Monoclinic Ba3In4Ge2 from first principles

The starting structure is a calculated one from the Alexandria database (agm005655737).

We optimised the atoms and lattice with plane-wave PBEsol, keeping the symmetry. We then ran the hybrid HSE06 and the hybrid HISS on the result. For comparison we relaxed it with the machine-learned potential PET-OMat-S.

Computing times, on virtual CPUs of a shared AMD EPYC server
Method | k-points | One run
PBEsol | 7×7×4 | 95 s on 1 CPU
HSE06 | 7×7×4 | 2.5 min on 8 CPUs
HISS | 7×7×4 | 3.3 min on 8 CPUs
PET-OMat-S | n/a | under 1 s on 1 CPU
One run is the wall time to compute the 9-atom cell from scratch, at fixed geometry with those k-points, plus any analysis of its bands, orbitals and charges, which differs between methods.

HSE06 tends to make a metal's bands too wide and its moments too large, so a GGA is often nearer to measurement. HISS tends to make a metal's bands too wide and its moments too large, so a GGA is often nearer to measurement. HISS is a doubly range-separated hybrid on PBE, with exact exchange only at middle range. The density of states is a broadened average over interpolated bands, and can be 20% or more from the value at the Fermi level itself.

The crystal is monoclinic (C2/m). Its primitive cell in POSCAR format:
Ba3In4Ge2
1.0
6.1564 -2.3785 -0.376
6.1564 2.3785 -0.376
-1.9141 0 9.4614
Ge In Ba
2 4 3
Direct
0.385 0.385 0.7183
0.615 0.615 0.2817
0.0127 0.0127 0.3465
0.9873 0.9873 0.6535
0.2523 0.2523 0.9139
0.7477 0.7477 0.0861
0 0 0
0.3171 0.3171 0.3586
0.6829 0.6829 0.6414

Formation energy (eV/atom): PBEsol gives −0.505, PET-OMat-S gives −0.468
Volume per atom (Å³): PBEsol gives 30.41, PET-OMat-S gives 32.71
Bulk modulus (GPa): PBEsol gives 33, PET-OMat-S gives 29
Density of states at E_F (states/eV per atom): PBEsol gives 0.27, HSE06 gives 0.15, HISS gives 0.13
Shear modulus (GPa): PBEsol gives 19, PET-OMat-S gives 17
Debye temperature from elasticity (K): PBEsol gives 185, PET-OMat-S gives 178
Highest phonon at Γ (cm⁻¹): PBEsol gives 167, PET-OMat-S gives 152

It has no band gap in PBEsol. It has none in HSE06 or HISS either. r2SCAN in a DFT program has no result, as it relaxes the parent to another structure.

At 0 K, PBEsol finds no imaginary vibration at the zone centre.